Relaxed structures: Sc4CP2

Films of Sc4CP2 with (010) faces were cut to different thicknesses. Each has the bulk's composition, and bare surfaces. Indices refer to the conventional cell of the ordered crystal (Pbam). The in-plane lattice was held at the bulk's, and all atoms relaxed.

Sc4CP2 (Pbam), relaxed in r2SCAN+D3(BJ):
{"group": "Pbam", "cell": {"a": 6.467, "b": 10.381, "c": 3.672}, "sites": [["C", "2a", 0, 0, 0], ["P", "4h", 0.0849, 0.6801, 0.5], ["Sc", "4g", 0.1268, 0.1966, 0], ["Sc", "4h", 0.2176, 0.9471, 0.5]]}

The (010) surface of Sc4CP2 (Pbam), 5.2 Å film, relaxed in r2SCAN:
7
Lattice="3.6927 0 0 0 6.4967 0 0 0 17.0696" pbc="T T F"
Sc 0 2.18 6.533
P 1.846 0.497 6.722
Sc 1.846 4.693 8.045
C 0 3.248 8.535
Sc 1.846 1.804 9.024
P 1.846 6 10.348
Sc 0 4.316 10.537

The (010) surface of Sc4CP2 (Pbam), 5.2 Å film, relaxed in PBEsol:
7
Lattice="3.6496 0 0 0 6.4488 0 0 0 17.0696" pbc="T T F"
Sc 0 2.183 6.548
P 1.825 0.5 6.74
Sc 1.825 4.661 8.044
C 0 3.224 8.535
Sc 1.825 1.788 9.025
P 1.825 5.949 10.33
Sc 0 4.265 10.522

The (010) surface of Sc4CP2 (Pbam), 5.2 Å film, relaxed in r2SCAN+D3(BJ):
7
Lattice="3.6724 0 0 0 6.4669 0 0 0 17.0696" pbc="T T F"
Sc 0 2.182 6.527
P 1.836 0.492 6.718
Sc 1.836 4.676 8.047
C 0 3.233 8.535
Sc 1.836 1.791 9.023
P 1.836 5.974 10.352
Sc 0 4.285 10.542

The (010) surface of Sc4CP2 (Pbam), 10.3 Å film, relaxed in r2SCAN:
14
Lattice="3.6927 0 0 0 6.4967 0 0 0 22.2367" pbc="T T F"
Sc 0 2.191 6.508
P 1.846 0.539 6.728
Sc 1.846 4.767 8.03
C 0 3.341 8.388
Sc 1.846 1.882 9.077
P 1.846 5.957 10.435
Sc 0 4.063 10.533
Sc 0 0.815 11.703
P 1.846 2.709 11.802
Sc 1.846 5.13 13.159
C 0 0.093 13.849
Sc 1.846 1.518 14.207
P 1.846 3.787 15.509
Sc 0 5.439 15.729

The (010) surface of Sc4CP2 (Pbam), 10.3 Å film, relaxed in PBEsol:
14
Lattice="3.6496 0 0 0 6.4488 0 0 0 22.2367" pbc="T T F"
Sc 0 2.192 6.543
P 1.825 0.534 6.773
Sc 1.825 4.728 8.062
C 0 3.312 8.413
Sc 1.825 1.86 9.1
P 1.825 5.907 10.448
Sc 0 4.038 10.544
Sc 0 0.814 11.693
P 1.825 2.683 11.789
Sc 1.825 5.084 13.137
C 0 0.088 13.824
Sc 1.825 1.503 14.175
P 1.825 3.758 15.464
Sc 0 5.416 15.693

The (010) surface of Sc4CP2 (Pbam), 10.3 Å film, relaxed in r2SCAN+D3(BJ):
14
Lattice="3.6724 0 0 0 6.4669 0 0 0 22.2367" pbc="T T F"
Sc 0 2.19 6.512
P 1.836 0.532 6.736
Sc 1.836 4.746 8.037
C 0 3.323 8.398
Sc 1.836 1.868 9.083
P 1.836 5.93 10.434
Sc 0 4.046 10.537
Sc 0 0.812 11.7
P 1.836 2.697 11.802
Sc 1.836 5.102 13.154
C 0 0.089 13.839
Sc 1.836 1.512 14.2
P 1.836 3.766 15.501
Sc 0 5.423 15.724

The (010) surface of Sc4CP2 (Pbam), 15.5 Å film, relaxed in r2SCAN+D3(BJ):
21
Lattice="3.6724 0 0 0 6.4669 0 0 0 27.4038" pbc="T T F"
Sc 0 2.191 6.502
P 1.836 0.532 6.728
Sc 1.836 4.739 8.02
C 0 3.324 8.388
Sc 1.836 1.872 9.07
P 1.836 5.924 10.411
Sc 0 4.042 10.528
Sc 0 0.826 11.665
P 1.836 2.691 11.819
Sc 1.836 5.053 13.15
C 0 0 13.702
Sc 1.836 1.414 14.254
P 1.836 3.776 15.585
Sc 0 5.641 15.739
Sc 0 2.425 16.876
P 1.836 0.543 16.993
Sc 1.836 4.595 18.334
C 0 3.143 19.016
Sc 1.836 1.728 19.384
P 1.836 5.935 20.676
Sc 0 4.276 20.902
